Relaxed structures: ZrGaH3

Films of ZrGaH3 with (001) faces were cut to different thicknesses. Each has the bulk's composition, and bare surfaces. Indices refer to the conventional cell of the ordered crystal (Cmcm). The in-plane lattice was held at the bulk's, and all atoms relaxed.

The (001) surface of ZrGaH3 (Cmcm), 5.5 Å film, relaxed in PBEsol (VASP):
10
Lattice="5.6115 -0.0143 0 -1.0905 3.3384 0 0 0 17.6419" pbc="T T F"
H 3.104 1.014 6.486
H 0.533 2.022 6.858
Ga 0.541 0.177 7.571
Zr 2.334 2.611 7.551
H 3.407 1.114 8.572
H 1.113 2.212 9.07
Zr 2.186 0.715 10.09
Ga 3.98 3.149 10.071
H 3.987 1.304 10.783
H 1.417 2.311 11.156

The (001) surface of ZrGaH3 (Cmcm), 8.2 Å film, relaxed in PBEsol (VASP):
15
Lattice="5.6115 -0.0143 0 -1.0905 3.3384 0 0 0 20.3681" pbc="T T F"
H 3.014 0.986 6.431
H 0.359 1.966 7.034
Zr 2.238 2.58 7.502
Ga 0.46 0.152 7.694
H 3.284 1.074 8.438
H 1.254 2.258 9.171
Zr 2.328 0.762 10.184
H 4.287 1.402 10.184
Ga 4.02 3.162 10.184
H 1.254 2.258 11.198
H 3.284 1.074 11.93
Ga 0.46 0.152 12.674
Zr 2.238 2.58 12.866
H 0.359 1.966 13.334
H 3.014 0.986 13.937

The (001) surface of ZrGaH3 (Cmcm), 10.9 Å film, relaxed in PBEsol (VASP) (doubtful: the cells may differ in a second way, such as a distortion that only some of them made, so their differences needn't come from the stated change):
20
Lattice="5.6115 -0.0143 0 -1.0905 3.3384 0 0 0 23.0944" pbc="T T F"
H 3.481 1.139 6.45
H 0.848 2.126 6.939
Zr 2.705 2.733 7.521
Ga 0.914 0.301 7.622
H 3.746 1.225 8.501
H 1.571 2.362 9.084
Zr 2.617 0.857 10.11
Ga 4.357 3.271 10.093
H 4.505 1.473 10.562
H 1.567 2.361 11.009
H 2.953 0.967 12.086
H 0.015 1.855 12.532
Ga 0.163 0.056 13.001
Zr 1.902 2.471 12.985
H 2.949 0.965 14.01
H 0.774 2.102 14.593
Ga 3.606 3.027 15.473
Zr 1.815 0.595 15.574
H 3.672 1.202 16.155
H 1.039 2.189 16.644
